Relaxed structures: Sb4S3Te3

In Sb4S3Te3, every Sb atom was replaced by As, In or Bi. Each began in the structure of Sb4S3Te3, and the atoms and the lattice relaxed within its symmetry.

Sb4S3Te3 (C2/m), unstable to distortion according to a learned potential, relaxed in r2SCAN+D3(BJ) (VASP):
{"group": "C2/m", "cell": {"a": 20.633, "b": 4.083, "c": 6.934, "beta": 94.3}, "sites": [["S", "2d", 0, 0.5, 0.5], ["S", "4i", 0.1531, 0.5, 0.8538], ["Sb", "4i", 0.0868, 0, 0.6693], ["Sb", "4i", 0.1, 0.5, 0.1775], ["Te", "2a", 0, 0, 0], ["Te", "4i", 0.1876, 0, 0.3637]]}

As4S3Te3 (C2/m), unstable to distortion according to a learned potential, relaxed in r2SCAN+D3(BJ) (VASP):
{"group": "C2/m", "cell": {"a": 19.885, "b": 3.835, "c": 6.51, "beta": 94.4}, "sites": [["As", "4i", 0.0834, 0, 0.6688], ["As", "4i", 0.0978, 0.5, 0.1674], ["S", "2d", 0, 0.5, 0.5], ["S", "4i", 0.1499, 0.5, 0.8533], ["Te", "2a", 0, 0, 0], ["Te", "4i", 0.1816, 0, 0.3617]]}

As4S3Te3 (C2/m), unstable to distortion according to a learned potential, relaxed in LDA (CP2K):
{"group": "C2/m", "cell": {"a": 19.398, "b": 3.813, "c": 6.457, "beta": 94.05}, "sites": [["As", "4i", 0.0857, 0, 0.6689], ["As", "4i", 0.097, 0.5, 0.1725], ["S", "2d", 0, 0.5, 0.5], ["S", "4i", 0.1522, 0.5, 0.8526], ["Te", "2a", 0, 0, 0], ["Te", "4i", 0.185, 0, 0.3606]]}

In4S3Te3 (C2/m), unstable to distortion according to a learned potential, relaxed in r2SCAN+D3(BJ) (VASP):
{"group": "C2/m", "cell": {"a": 19.978, "b": 3.961, "c": 7.074, "beta": 96.06}, "sites": [["In", "4i", 0.0875, 0, 0.6623], ["In", "4i", 0.1063, 0.5, 0.1498], ["S", "2d", 0, 0.5, 0.5], ["S", "4i", 0.1529, 0.5, 0.8348], ["Te", "2a", 0, 0, 0], ["Te", "4i", 0.1764, 0, 0.3701]]}

In4S3Te3 (C2/m), unstable to distortion according to a learned potential, relaxed in LDA (CP2K):
{"group": "C2/m", "cell": {"a": 19.301, "b": 3.943, "c": 6.957, "beta": 95.41}, "sites": [["In", "4i", 0.0904, 0, 0.6675], ["In", "4i", 0.1052, 0.5, 0.1601], ["S", "2d", 0, 0.5, 0.5], ["S", "4i", 0.1564, 0.5, 0.8417], ["Te", "2a", 0, 0, 0], ["Te", "4i", 0.1821, 0, 0.3714]]}

Bi4S3Te3 (C2/m), relaxed in r2SCAN+D3(BJ) (VASP):
{"group": "C2/m", "cell": {"a": 20.907, "b": 4.195, "c": 7.173, "beta": 93.96}, "sites": [["Bi", "4i", 0.0902, 0, 0.6715], ["Bi", "4i", 0.0998, 0.5, 0.1808], ["S", "2d", 0, 0.5, 0.5], ["S", "4i", 0.1554, 0.5, 0.8535], ["Te", "2a", 0, 0, 0], ["Te", "4i", 0.187, 0, 0.3651]]}

Bi4S3Te3 (C2/m), relaxed in LDA (CP2K):
{"group": "C2/m", "cell": {"a": 20.084, "b": 4.17, "c": 7.11, "beta": 94.17}, "sites": [["Bi", "4i", 0.0926, 0, 0.6718], ["Bi", "4i", 0.1014, 0.5, 0.184], ["S", "2d", 0, 0.5, 0.5], ["S", "4i", 0.161, 0.5, 0.8555], ["Te", "2a", 0, 0, 0], ["Te", "4i", 0.1934, 0, 0.3672]]}

In4S3Te3 (C2/m), held on the lattice of Sb4S3Te3, relaxed in r2SCAN+D3(BJ) (VASP):
{"group": "C2/m", "cell": {"a": 20.65, "b": 4.082, "c": 6.933, "beta": 94.29}, "sites": [["In", "4i", 0.087, 0, 0.6686], ["In", "4i", 0.0996, 0.5, 0.1639], ["S", "2d", 0, 0.5, 0.5], ["S", "4i", 0.1463, 0.5, 0.8379], ["Te", "2a", 0, 0, 0], ["Te", "4i", 0.1711, 0, 0.3631]]}

In4S3Te3 (C2/m), held on the lattice of Sb4S3Te3, relaxed in PBE+D3(BJ) (VASP):
{"group": "C2/m", "cell": {"a": 20.139, "b": 4.073, "c": 6.905, "beta": 94.47}, "sites": [["In", "4i", 0.0907, 0, 0.6723], ["In", "4i", 0.1001, 0.5, 0.1722], ["S", "2d", 0, 0.5, 0.5], ["S", "4i", 0.1514, 0.5, 0.8456], ["Te", "2a", 0, 0, 0], ["Te", "4i", 0.178, 0, 0.3674]]}

In4S3Te3 (C2/m), held on the lattice of Sb4S3Te3, relaxed in LDA (CP2K):
{"group": "C2/m", "cell": {"a": 19.97, "b": 4.066, "c": 6.898, "beta": 94.13}, "sites": [["In", "4i", 0.0893, 0, 0.6701], ["In", "4i", 0.0997, 0.5, 0.1677], ["S", "2d", 0, 0.5, 0.5], ["S", "4i", 0.1494, 0.5, 0.8405], ["Te", "2a", 0, 0, 0], ["Te", "4i", 0.1758, 0, 0.3635]]}
